Relaxed structures: CoNiCu2

Superlattices of CoNiCu2 and IrNiCu2 were built with (11-20) interfaces. Each has n planes of Co and then n of Ir, and n was varied. Each stands free: its atoms and lattice relaxed, so the two kinds of layer share one in-plane lattice. The two pure crystals are given unstrained, in the same structure.

IrNiCu2 (P3m1), spin-polarized, relaxed in PBE (VASP):
{"group": "P3m1", "cell": {"a": 2.638, "c": 8.413}, "sites": [["Cu", "1a", 0, 0, 0.3785], ["Cu", "1c", "2/3", "1/3", 0.1327], ["Ir", "1a", 0, 0, 0.8682], ["Ni", "1c", "2/3", "1/3", 0.6207]]}
